Relaxed structures: Si

In strained Si, one Si atom in 54 was replaced by Ga or In. All runs used one cell of 54 atoms, in which the atoms and the lattice normal to the strained plane relaxed.

Si (I41/amd), under +1% of biaxial strain in the (001) plane, relaxed in PBEsol:
{"group": "I4_1/amd", "origin": 2, "cell": {"a": 3.881, "c": 5.39}, "sites": [["Si", "4a", 0, 0.25, 0.875]]}

Ga substituting for Si in Si (I41/amd), under +1% of biaxial strain in the (001) plane, 1 in 54, relaxed in PBEsol:
{"group": "I-4m2", "cell": {"a": 11.642, "c": 16.161}, "sites": [["Ga", "2a", 0, 0, 0], ["Si", "2d", 0, 0.5, 0.75], ["Si", "4e", 0, 0, 0.3331], ["Si", "4f", 0, 0.5, 0.0831], ["Si", "8g", 0.1668, 0.1668, 0.5], ["Si", "8h", 0.167, 0.333, 0.25], ["Si", "8i", 0, 0.1665, 0.7506], ["Si", "8i", 0, 0.1666, 0.4166], ["Si", "8i", 0, 0.1684, 0.0835], ["Si", "8i", 0, 0.3331, 0.6667], ["Si", "8i", 0, 0.3334, 0.3332], ["Si", "8i", 0, 0.3337, 0.0008], ["Si", "16j", 0.166, 0.1673, 0.1664], ["Si", "16j", 0.1664, 0.3331, 0.9167]]}

In substituting for Si in Si (I41/amd), under +1% of biaxial strain in the (001) plane, 1 in 54, relaxed in PBEsol:
{"group": "I-4m2", "cell": {"a": 11.642, "c": 16.235}, "sites": [["In", "2a", 0, 0, 0], ["Si", "2d", 0, 0.5, 0.75], ["Si", "4e", 0, 0, 0.3332], ["Si", "4f", 0, 0.5, 0.0832], ["Si", "8g", 0.1665, 0.1665, 0.5], ["Si", "8h", 0.167, 0.333, 0.25], ["Si", "8i", 0, 0.1662, 0.7504], ["Si", "8i", 0, 0.1666, 0.4166], ["Si", "8i", 0, 0.1779, 0.088], ["Si", "8i", 0, 0.333, 0.6668], ["Si", "8i", 0, 0.3332, 0.3332], ["Si", "8i", 0, 0.3358, 0.0003], ["Si", "16j", 0.1666, 0.3332, 0.5832], ["Si", "16j", 0.1673, 0.1677, 0.1672]]}
